Relaxed structures: AuCu2Zn

In AuCu2Zn, every Cu atom was replaced by Pd or Ag. Each began in the structure of AuCu2Zn, and the atoms and the lattice relaxed within its symmetry.

AuCu2Zn (P4/mmm), relaxed in optB88-vdW (Quantum ESPRESSO):
{"group": "P4/mmm", "cell": {"a": 3.854, "c": 3.749}, "sites": [["Au", "1a", 0, 0, 0], ["Cu", "2e", 0, 0.5, 0.5], ["Zn", "1c", 0.5, 0.5, 0]]}

AuCu2Zn (P4/mmm), relaxed in rMS-RPBEl (VASP):
{"group": "P4/mmm", "cell": {"a": 3.808, "c": 3.719}, "sites": [["Au", "1a", 0, 0, 0], ["Cu", "2e", 0, 0.5, 0.5], ["Zn", "1c", 0.5, 0.5, 0]]}

AuCu2Zn (P4/mmm), relaxed in HSE06 (our DFT code):
{"group": "P4/mmm", "cell": {"a": 3.813, "c": 3.846}, "sites": [["Au", "1a", 0, 0, 0], ["Cu", "2e", 0, 0.5, 0.5], ["Zn", "1c", 0.5, 0.5, 0]]}

AuCu2Zn (P4/mmm), relaxed in HISS (our DFT code):
{"group": "P4/mmm", "cell": {"a": 3.802, "c": 3.845}, "sites": [["Au", "1a", 0, 0, 0], ["Cu", "2e", 0, 0.5, 0.5], ["Zn", "1c", 0.5, 0.5, 0]]}

AuPd2Zn (P4/mmm), relaxed in optB88-vdW (Quantum ESPRESSO):
{"group": "P4/mmm", "cell": {"a": 4.157, "c": 3.623}, "sites": [["Au", "1a", 0, 0, 0], ["Pd", "2e", 0, 0.5, 0.5], ["Zn", "1c", 0.5, 0.5, 0]]}

AuPd2Zn (P4/mmm), relaxed in rMS-RPBEl (VASP):
{"group": "P4/mmm", "cell": {"a": 4.111, "c": 3.58}, "sites": [["Au", "1a", 0, 0, 0], ["Pd", "2e", 0, 0.5, 0.5], ["Zn", "1c", 0.5, 0.5, 0]]}

AuPd2Zn (P4/mmm), relaxed in r2SCAN+SOC (our DFT code):
{"group": "P4/mmm", "cell": {"a": 4.103, "c": 3.609}, "sites": [["Au", "1a", 0, 0, 0], ["Pd", "2e", 0, 0.5, 0.5], ["Zn", "1c", 0.5, 0.5, 0]]}

AuPd2Zn (P4/mmm), relaxed in HSE06 (our DFT code) (doubtful: it relaxed to a cell whose proportions differ from the given one's by over 8%):
{"group": "P4/mmm", "cell": {"a": 4.256, "c": 3.4}, "sites": [["Au", "1a", 0, 0, 0], ["Pd", "2e", 0, 0.5, 0.5], ["Zn", "1c", 0.5, 0.5, 0]]}

AuPd2Zn (P4/mmm), relaxed in HISS (our DFT code) (doubtful: it relaxed to a cell whose proportions differ from the given one's by over 8%):
{"group": "P4/mmm", "cell": {"a": 4.259, "c": 3.382}, "sites": [["Au", "1a", 0, 0, 0], ["Pd", "2e", 0, 0.5, 0.5], ["Zn", "1c", 0.5, 0.5, 0]]}

AuAg2Zn (P4/mmm), relaxed in PBEsol (our DFT code) (doubtful: two programs disagree under PBEsol):
{"group": "P4/mmm", "cell": {"a": 3.967, "c": 4.075}, "sites": [["Ag", "2e", 0, 0.5, 0.5], ["Au", "1a", 0, 0, 0], ["Zn", "1c", 0.5, 0.5, 0]]}

AuAg2Zn (P4/mmm), relaxed in optB88-vdW (Quantum ESPRESSO):
{"group": "P4/mmm", "cell": {"a": 4.042, "c": 4.151}, "sites": [["Ag", "2e", 0, 0.5, 0.5], ["Au", "1a", 0, 0, 0], ["Zn", "1c", 0.5, 0.5, 0]]}

AuAg2Zn (P4/mmm), relaxed in rMS-RPBEl (VASP):
{"group": "P4/mmm", "cell": {"a": 4.002, "c": 4.103}, "sites": [["Ag", "2e", 0, 0.5, 0.5], ["Au", "1a", 0, 0, 0], ["Zn", "1c", 0.5, 0.5, 0]]}

AuAg2Zn (P4/mmm), relaxed in r2SCAN+SOC (our DFT code):
{"group": "P4/mmm", "cell": {"a": 3.99, "c": 4.128}, "sites": [["Ag", "2e", 0, 0.5, 0.5], ["Au", "1a", 0, 0, 0], ["Zn", "1c", 0.5, 0.5, 0]]}

AuAg2Zn (P4/mmm), relaxed in HSE06 (our DFT code):
{"group": "P4/mmm", "cell": {"a": 4.002, "c": 4.206}, "sites": [["Ag", "2e", 0, 0.5, 0.5], ["Au", "1a", 0, 0, 0], ["Zn", "1c", 0.5, 0.5, 0]]}

AuAg2Zn (P4/mmm), relaxed in HISS (our DFT code):
{"group": "P4/mmm", "cell": {"a": 3.995, "c": 4.205}, "sites": [["Ag", "2e", 0, 0.5, 0.5], ["Au", "1a", 0, 0, 0], ["Zn", "1c", 0.5, 0.5, 0]]}

AuAg2Zn (P4/mmm), held on the lattice of AuCu2Zn, relaxed in optB88-vdW (Quantum ESPRESSO):
{"group": "P4/mmm", "cell": {"a": 3.854, "c": 3.749}, "sites": [["Ag", "2e", 0, 0.5, 0.5], ["Au", "1a", 0, 0, 0], ["Zn", "1c", 0.5, 0.5, 0]]}

AuAg2Zn (P4/mmm), held on the lattice of AuCu2Zn, relaxed in rMS-RPBEl (VASP):
{"group": "P4/mmm", "cell": {"a": 3.808, "c": 3.719}, "sites": [["Ag", "2e", 0, 0.5, 0.5], ["Au", "1a", 0, 0, 0], ["Zn", "1c", 0.5, 0.5, 0]]}

AuAg2Zn (P4/mmm), held on the lattice of AuCu2Zn, relaxed in r2SCAN+SOC (our DFT code):
{"group": "P4/mmm", "cell": {"a": 3.811, "c": 3.709}, "sites": [["Ag", "2e", 0, 0.5, 0.5], ["Au", "1a", 0, 0, 0], ["Zn", "1c", 0.5, 0.5, 0]]}

AuAg2Zn (P4/mmm), held on the lattice of AuCu2Zn, relaxed in HSE06 (our DFT code):
{"group": "P4/mmm", "cell": {"a": 3.812, "c": 3.847}, "sites": [["Ag", "2e", 0, 0.5, 0.5], ["Au", "1a", 0, 0, 0], ["Zn", "1c", 0.5, 0.5, 0]]}

AuAg2Zn (P4/mmm), held on the lattice of AuCu2Zn, relaxed in HISS (our DFT code):
{"group": "P4/mmm", "cell": {"a": 3.802, "c": 3.846}, "sites": [["Ag", "2e", 0, 0.5, 0.5], ["Au", "1a", 0, 0, 0], ["Zn", "1c", 0.5, 0.5, 0]]}
